Crystal record: PbHg7SSe7 (P3m1)

PbHg7SSe7 was built from MgCd7SSe7 (P3m1; itself made from CdSe by substitution) by replacing Cd by Hg, then replacing Mg by Pb.

Method
r2SCAN: meta-GGA DFT (our DFT code), gave the structure
HSE06: hybrid DFT (VASP), at the r2SCAN geometry
PBEsol: plane-wave DFT (our DFT code), relaxed for itself

Computing times, on virtual CPUs of a shared Intel Xeon server
Method | k-points | One run
r2SCAN (our DFT code) | 7×7×1 | 2 min on 2 CPUs
PBEsol (our DFT code) | 7×7×1 | 1.8 min on 1 CPU
r2SCAN+SOC (our DFT code) | 7×7×1 | 90 s on 6 CPUs
B3PW91 (VASP) | 4×4×1 | not given
HSE06 (VASP) | 4×4×1 | not given
One run is the wall time to compute the 16-atom cell from scratch, at fixed geometry with those k-points, plus any analysis of its bands, orbitals and charges, which differs between methods.

A machine-learned potential finds that this structure, once disturbed, distorts and gains at least 13 meV per atom. Spin-orbit coupling is left out of the properties listed below, though the crystal holds Hg and Pb. The formation energy's elemental references include the S8 molecule.

Structure
The crystal is trigonal (P3m1). Its primitive cell in extended XYZ format, in Å:
16
Lattice="2.1803 -3.7764 0 2.1803 3.7764 0 0 0 29.3566" pbc="T T T"
Pb 0 0 3.805
S 2.18 -1.259 10.448
Se 0 0 6.945
Se 2.18 -1.259 2.38
Se 0 0 13.85
Se 0 0 21.006
Se 2.18 -1.259 17.427
Se 0 0 28.166
Se 2.18 -1.259 24.587
Hg 2.18 -1.259 7.848
Hg 0 0 11.124
Hg 2.18 -1.259 14.712
Hg 0 0 18.291
Hg 2.18 -1.259 21.87
Hg 0 0 25.446
Hg 2.18 -1.259 29.016

Pb has 4 Se at 2.89 to 3.14 Å.

Properties
Method | Band gap (eV) | Formation energy (eV/atom) | Volume per atom (Å³) | Highest TO phonon at Γ (cm⁻¹)
r2SCAN | 0.00 | −0.261 | 30.21 | 235
HSE06 | 0.27 | n/a | n/a | n/a
PBEsol | 0.00 | −0.201 | 29.45 | 236

It has no band gap in r2SCAN. GAM in the program VASP disagrees on the volume per atom, giving 33.44 Å³.

Stability
At 0 K, r2SCAN finds a vibration that is very soft or unstable.